Relaxed structures: Ga2AlN3

A uniaxial stress strained Ga2AlN3 along [0001]. Positive strain is tensile. Indices refer to the conventional cell of the ordered crystal (P3m1). On the cubic axes of the simpler crystal in which Al and Ga aren't told apart, [0001] is of the type <111>. The atoms and the rest of the lattice relaxed, so that the only stress is the imposed one.

Ga2AlN3 (P3m1), +0.8% uniaxial strain along [0001], relaxed in PBEsol (VASP):
{"group": "P3m1", "cell": {"a": 3.148, "c": 7.78}, "sites": [["Al", "1a", 0, 0, 0.3333], ["Ga", "1b", "1/3", "2/3", 0.0017], ["Ga", "1c", "2/3", "1/3", 0.6638], ["N", "1a", 0, 0, 0.0894], ["N", "1b", "1/3", "2/3", 0.7507], ["N", "1c", "2/3", "1/3", 0.411]]}

Ga2AlN3 (P3m1), +1.6% uniaxial strain along [0001], relaxed in PBEsol (VASP):
{"group": "P3m1", "cell": {"a": 3.144, "c": 7.842}, "sites": [["Al", "1a", 0, 0, 0.333], ["Ga", "1b", "1/3", "2/3", 0.0013], ["Ga", "1c", "2/3", "1/3", 0.6634], ["N", "1a", 0, 0, 0.0899], ["N", "1b", "1/3", "2/3", 0.7511], ["N", "1c", "2/3", "1/3", 0.4114]]}

Ga2AlN3 (P3m1), +2.4% uniaxial strain along [0001], relaxed in PBEsol (VASP):
{"group": "P3m1", "cell": {"a": 3.14, "c": 7.904}, "sites": [["Al", "1a", 0, 0, 0.3326], ["Ga", "1b", "1/3", "2/3", 0.0009], ["Ga", "1c", "2/3", "1/3", 0.6631], ["N", "1a", 0, 0, 0.0902], ["N", "1b", "1/3", "2/3", 0.7514], ["N", "1c", "2/3", "1/3", 0.4117]]}

Ga2AlN3 (P3m1), +2.4% uniaxial strain along [0001], other dimensions held, relaxed in PBEsol (VASP):
{"group": "P3m1", "cell": {"a": 3.152, "c": 7.904}, "sites": [["Al", "1a", 0, 0, 0.3328], ["Ga", "1b", "1/3", "2/3", 0.0011], ["Ga", "1c", "2/3", "1/3", 0.6633], ["N", "1a", 0, 0, 0.09], ["N", "1b", "1/3", "2/3", 0.7512], ["N", "1c", "2/3", "1/3", 0.4115]]}
